Relaxed structures: AlBAs2

In AlBAs2, one B atom in 8 (site 3 of 3) was replaced by Si, Ge or Hg. All runs used one cell of 32 atoms, in which the atoms and the lattice relaxed.

AlBAs2 (Cm), relaxed in r2SCAN (VASP):
{"group": "Cm", "cell": {"a": 12.874, "b": 7.474, "c": 6.408, "beta": 108.86}, "sites": [["Al", "2a", 0.0063, 0.5, 0.006], ["Al", "2a", 0.2488, 0, 0.4975], ["Al", "4b", 0.2473, 0.2576, 0.001], ["As", "2a", 0.0479, 0, 0.3494], ["As", "2a", 0.072, 0.5, 0.4136], ["As", "2a", 0.3147, 0, 0.8888], ["As", "2a", 0.3214, 0.5, 0.8536], ["As", "4b", 0.0511, 0.2251, 0.8506], ["As", "4b", 0.3217, 0.2725, 0.3951], ["B", "2a", 0.2596, 0.5, 0.5155], ["B", "2a", 0.4932, 0.5, 0.9844], ["B", "4b", 0.4979, 0.2642, 0.4988]]}

AlBAs2 (Cm), relaxed in PBEsol (GPAW):
{"group": "Cm", "cell": {"a": 12.837, "b": 7.458, "c": 6.395, "beta": 108.65}, "sites": [["Al", "2a", 0.0084, 0.5, 0.0063], ["Al", "2a", 0.2488, 0, 0.4989], ["Al", "4b", 0.2463, 0.2585, 0.0024], ["As", "2a", 0.0471, 0, 0.3464], ["As", "2a", 0.0729, 0.5, 0.4161], ["As", "2a", 0.3158, 0, 0.8923], ["As", "2a", 0.3216, 0.5, 0.8534], ["As", "4b", 0.05, 0.2231, 0.847], ["As", "4b", 0.3223, 0.2737, 0.397], ["B", "2a", 0.2592, 0.5, 0.5164], ["B", "2a", 0.4928, 0.5, 0.984], ["B", "4b", 0.4981, 0.2642, 0.4965]]}

AlBAs2 (Cm), relaxed in LDA (CP2K):
{"group": "Cm", "cell": {"a": 12.724, "b": 7.387, "c": 6.336, "beta": 108.78}, "sites": [["Al", "2a", 0.0073, 0.5, 0.006], ["Al", "2a", 0.2488, 0, 0.498], ["Al", "4b", 0.2468, 0.2584, 0.0017], ["As", "2a", 0.0474, 0, 0.3479], ["As", "2a", 0.0725, 0.5, 0.4153], ["As", "2a", 0.3151, 0, 0.8909], ["As", "2a", 0.3216, 0.5, 0.8533], ["As", "4b", 0.0505, 0.224, 0.8487], ["As", "4b", 0.3221, 0.2734, 0.3962], ["B", "2a", 0.2591, 0.5, 0.5158], ["B", "2a", 0.4931, 0.5, 0.9848], ["B", "4b", 0.4982, 0.2638, 0.4974]]}

Si substituting for B (site 3 of 3) in AlBAs2 (Cm), 1 in 8, relaxed in r2SCAN (VASP):
32
Lattice="0 -7.5359 0 -4.3957 3.7679 -6.0853 8.6912 -3.7679 -6.016" pbc="T T T"
B 4.319 -7.536 -12.043
As 3.299 -5.835 -11.243
As 3.299 -1.701 -11.243
B 3.164 -5.736 -9.103
B 3.164 -1.8 -9.103
Si 6.433 -7.536 -9.029
Al -0.061 0 -9.031
As 2.034 -3.768 -8.594
As 5.161 -5.664 -8.375
As 5.161 -1.872 -8.375
As 2.259 0 -8.195
Al 8.644 -7.536 -6.062
Al -1.048 -5.611 -6.064
Al 2.072 -3.768 -6.1
Al -1.048 -1.924 -6.064
Al 5.43 -9.385 -5.986
B 2.212 -7.536 -5.971
Al 5.43 -5.687 -5.986
As -2.203 0 -5.396
As -2.395 -3.768 -5.318
As 4.295 -3.768 -5.31
As 4.16 -7.536 -5.16
As 1.189 -5.851 -5.157
As 1.189 -1.684 -5.157
B 4.264 -7.536 -3.097
B 1.193 -5.82 -3.022
B 1.193 -1.716 -3.022
Al -2.163 0 -3.027
As 0.193 -3.768 -2.511
As 3.212 -5.852 -2.372
As 3.212 -1.684 -2.372
As 0.153 0 -2.148

Si substituting for B (site 3 of 3) in AlBAs2 (Cm), 1 in 8, relaxed in PBEsol (GPAW):
32
Lattice="0 -7.5136 0 -4.4003 3.7568 -6.0805 8.6718 -3.7568 -5.9907" pbc="T T T"
B 4.297 -7.514 -12.014
As 3.284 -5.832 -11.204
As 3.284 -1.682 -11.204
B 3.133 -5.715 -9.077
B 3.133 -1.799 -9.077
Si 6.409 -7.514 -8.992
Al -0.078 0 -9.001
As 2.011 -3.757 -8.594
As 5.122 -5.635 -8.358
As 5.122 -1.879 -8.358
As 2.248 0 -8.164
Al 2.039 -3.757 -6.089
Al 5.425 -9.356 -5.972
B 2.207 -7.514 -5.96
Al 8.602 -7.514 -6.045
Al 5.425 -5.671 -5.972
Al -1.038 -5.584 -6.05
Al -1.038 -1.93 -6.05
As -2.216 0 -5.418
As -2.412 -3.757 -5.309
As 4.27 -3.757 -5.294
As 4.142 -7.514 -5.148
As 1.192 -5.85 -5.127
As 1.192 -1.664 -5.127
B 4.261 -7.514 -3.094
B 1.19 -5.804 -3.003
B 1.19 -1.71 -3.003
Al -2.154 0 -3.04
As 0.208 -3.757 -2.524
As 3.206 -5.849 -2.365
As 3.206 -1.665 -2.365
As 0.157 0 -2.13

Si substituting for B (site 3 of 3) in AlBAs2 (Cm), 1 in 8, relaxed in LDA (CP2K):
32
Lattice="0 -7.4429 0 -4.3551 3.7214 -6.0203 8.5991 -3.7214 -5.9432" pbc="T T T"
B 4.268 -7.443 -11.909
As 3.262 -5.771 -11.109
As 3.262 -1.672 -11.109
B 3.116 -5.659 -8.998
B 3.116 -1.784 -8.998
Si 6.358 -7.443 -8.92
Al -0.067 0 -8.922
As 2.002 -3.721 -8.509
As 5.088 -5.581 -8.28
As 5.088 -1.862 -8.28
As 2.234 0 -8.096
Al 8.54 -7.443 -5.993
Al -1.03 -5.536 -5.994
Al 2.037 -3.721 -6.032
Al -1.03 -1.907 -5.994
Al 5.377 -9.267 -5.918
B 2.19 -7.443 -5.908
Al 5.377 -5.619 -5.918
As -2.188 0 -5.355
As -2.382 -3.721 -5.264
As 4.243 -3.721 -5.249
As 4.109 -7.443 -5.1
As 1.181 -5.788 -5.088
As 1.181 -1.655 -5.088
B 4.223 -7.443 -3.065
B 1.181 -5.744 -2.98
B 1.181 -1.699 -2.98
Al -2.136 0 -3.003
As 0.207 -3.721 -2.493
As 3.179 -5.788 -2.344
As 3.179 -1.655 -2.344
As 0.155 0 -2.117

Ge substituting for B (site 3 of 3) in AlBAs2 (Cm), 1 in 8, relaxed in r2SCAN (VASP):
32
Lattice="0 -7.5183 0 -4.4219 3.7592 -6.075 8.7798 -3.7592 -6.0325" pbc="T T T"
B 4.38 -7.518 -12.059
As 3.336 -5.809 -11.283
As 3.336 -1.709 -11.283
B 3.175 -5.691 -9.134
B 3.175 -1.827 -9.134
Ge 6.503 -7.518 -8.956
Al -0.042 0 -8.997
As 2.04 -3.759 -8.61
As 5.141 -5.584 -8.384
As 5.141 -1.934 -8.384
As 2.289 0 -8.212
Al 2.129 -3.759 -6.112
Al 5.465 -9.376 -6.009
B 2.247 -7.518 -5.986
Al 5.465 -5.661 -6.009
Al -1.048 -5.582 -6.04
Al -1.048 -1.936 -6.04
As -2.185 0 -5.371
As -2.426 -3.759 -5.307
As 4.339 -3.759 -5.276
As 4.203 -7.518 -5.176
As 1.217 -5.828 -5.169
As 1.217 -1.69 -5.169
B 4.319 -7.518 -3.108
B 1.255 -5.769 -3.027
B 1.255 -1.749 -3.027
Al -2.185 0 -3.006
As 0.33 -3.759 -2.51
As 3.267 -5.847 -2.366
As 3.267 -1.672 -2.366
As 0.167 0 -2.152
Al 0.004 -3.759 -0.057

Ge substituting for B (site 3 of 3) in AlBAs2 (Cm), 1 in 8, relaxed in PBEsol (GPAW):
32
Lattice="0 -7.4992 0 -4.4253 3.7496 -6.0639 8.7621 -3.7496 -6.0038" pbc="T T T"
B 4.362 -7.499 -12.019
As 3.323 -5.809 -11.24
As 3.323 -1.691 -11.24
B 3.144 -5.675 -9.106
B 3.144 -1.824 -9.106
Ge 6.478 -7.499 -8.895
Al -0.062 0 -8.944
As 2.018 -3.75 -8.606
As 5.103 -5.552 -8.362
As 5.103 -1.947 -8.362
As 2.281 0 -8.177
Al 2.107 -3.75 -6.097
Al 5.461 -9.354 -5.991
B 2.244 -7.499 -5.973
Al -1.037 -5.552 -6.016
Al 5.461 -5.644 -5.991
Al -1.037 -1.947 -6.016
As -2.193 0 -5.394
As -2.444 -3.75 -5.28
As 4.188 -7.499 -5.164
As 4.318 -3.75 -5.243
As 1.223 -5.829 -5.139
As 1.223 -1.67 -5.139
B 4.316 -7.499 -3.106
B 1.252 -5.764 -3.01
B 1.252 -1.735 -3.01
Al -2.171 0 -3.019
As 0.332 -3.75 -2.524
As 3.257 -5.85 -2.356
As 3.257 -1.649 -2.356
As 0.177 0 -2.137
Al -0.017 -3.75 -0.068

Ge substituting for B (site 3 of 3) in AlBAs2 (Cm), 1 in 8, relaxed in LDA (CP2K):
32
Lattice="0 -7.4293 0 -4.378 3.7146 -6.0064 8.6827 -3.7146 -5.9572" pbc="T T T"
B 4.329 -7.429 -11.917
As 3.299 -5.75 -11.143
As 3.299 -1.68 -11.143
B 3.127 -5.622 -9.024
B 3.127 -1.808 -9.024
Al -0.052 0 -8.876
Ge 6.417 -7.429 -8.843
As 2.011 -3.715 -8.522
As 5.073 -5.508 -8.287
As 5.073 -1.922 -8.287
As 2.265 0 -8.109
Al -1.028 -5.507 -5.966
Al 2.095 -3.715 -6.041
Al -1.028 -1.922 -5.966
Al 5.41 -9.264 -5.937
B 2.225 -7.429 -5.921
Al 5.41 -5.595 -5.937
As -2.168 0 -5.333
As -2.41 -3.715 -5.242
As 4.286 -3.715 -5.207
As 4.152 -7.429 -5.115
As 1.21 -5.769 -5.099
As 1.21 -1.66 -5.099
B 4.276 -7.429 -3.076
B 1.239 -5.706 -2.985
B 1.239 -1.723 -2.985
Al -2.151 0 -2.985
As 0.324 -3.715 -2.492
As 3.228 -5.789 -2.337
As 3.228 -1.641 -2.337
As 0.173 0 -2.121
Al -0.012 -3.715 -0.062

Hg substituting for B (site 3 of 3) in AlBAs2 (Cm), 1 in 8, relaxed in r2SCAN (VASP):
32
Lattice="0 -7.4827 0 -4.4426 3.7414 -6.1437 8.7682 -3.7414 -6.0624" pbc="T T T"
As 3.29 -5.777 -11.382
As 3.29 -1.706 -11.382
B 3.14 -5.648 -9.208
B 3.14 -1.835 -9.208
Al -0.052 0 -9.075
As 1.996 -3.741 -8.68
As 5.066 -5.505 -8.427
As 5.066 -1.978 -8.427
As 2.26 0 -8.265
Al 2.129 -3.741 -6.164
Al -4.402 0 -6.163
Al 5.438 -9.337 -6.073
Al 5.438 -5.629 -6.073
Al -1.09 -5.543 -6.126
B -4.433 -3.741 -6.13
Al -1.09 -1.939 -6.126
B 2.213 -7.483 -6.021
As -2.481 -3.741 -5.453
As -2.181 0 -5.394
As 4.32 -3.741 -5.278
As 4.175 -7.483 -5.213
As 1.179 -5.784 -5.211
As 1.179 -1.699 -5.211
B 4.318 -7.483 -3.134
B 1.25 -5.711 -3.052
B 1.25 -1.771 -3.052
Al -2.194 0 -3.043
Hg -2.084 -3.741 -2.917
As 3.267 -5.812 -2.4
As 0.424 -3.741 -2.443
As 3.267 -1.67 -2.4
As 0.14 0 -2.184

Hg substituting for B (site 3 of 3) in AlBAs2 (Cm), 1 in 8, relaxed in PBEsol (GPAW):
32
Lattice="0 -7.4579 0 -4.4528 3.729 -6.1303 8.7491 -3.729 -6.0208" pbc="T T T"
As 3.267 -5.77 -11.33
As 3.267 -1.687 -11.33
B 3.098 -5.63 -9.176
B 3.098 -1.828 -9.176
Al -0.076 0 -9.009
Hg 6.643 -7.458 -8.861
As 1.966 -3.729 -8.671
As 5.02 -5.465 -8.402
As 5.02 -1.993 -8.402
As 2.249 0 -8.223
Al 5.432 -9.305 -6.054
Al 5.432 -5.611 -6.054
Al -1.087 -5.499 -6.096
B -4.437 -3.729 -6.114
Al 2.116 -3.729 -6.149
Al -1.087 -1.959 -6.096
B 2.205 -7.458 -6.006
As -2.51 -3.729 -5.378
As -2.186 0 -5.41
As 4.154 -7.458 -5.195
As 1.181 -5.776 -5.181
As 4.305 -3.729 -5.234
As 1.181 -1.682 -5.181
B 4.311 -7.458 -3.128
Al -2.176 0 -3.051
B 1.244 -5.7 -3.035
B 1.244 -1.758 -3.035
As 0.426 -3.729 -2.455
As 3.253 -5.81 -2.385
As 3.253 -1.648 -2.385
As 0.154 0 -2.164
Al 0.031 -3.729 -0.029

Hg substituting for B (site 3 of 3) in AlBAs2 (Cm), 1 in 8, relaxed in LDA (CP2K):
32
Lattice="0 -7.3916 0 -4.4037 3.6958 -6.0719 8.6724 -3.6958 -5.9778" pbc="T T T"
As 3.247 -5.714 -11.237
As 3.247 -1.677 -11.237
B 3.084 -5.577 -9.097
B 3.084 -1.814 -9.097
Al -0.063 0 -8.939
Hg 6.582 -7.392 -8.812
As 1.961 -3.696 -8.587
As 4.99 -5.416 -8.326
As 4.99 -1.975 -8.326
As 2.236 0 -8.159
B -4.39 -3.696 -6.058
Al 2.106 -3.696 -6.092
Al 5.383 -9.22 -6.001
B 2.189 -7.392 -5.956
Al 5.383 -5.563 -6.001
Al -1.076 -5.46 -6.043
Al -1.076 -1.931 -6.043
As -2.164 0 -5.352
As -2.472 -3.696 -5.349
As 4.275 -3.696 -5.197
As 4.123 -7.392 -5.149
As 1.17 -5.72 -5.142
As 1.17 -1.671 -5.142
B 4.274 -7.392 -3.099
B 1.234 -5.646 -3.011
B 1.234 -1.746 -3.011
Al -2.154 0 -3.019
As 3.227 -5.752 -2.365
As 0.42 -3.696 -2.428
As 3.227 -1.639 -2.365
As 0.152 0 -2.15
Al 0.03 -3.696 -0.029
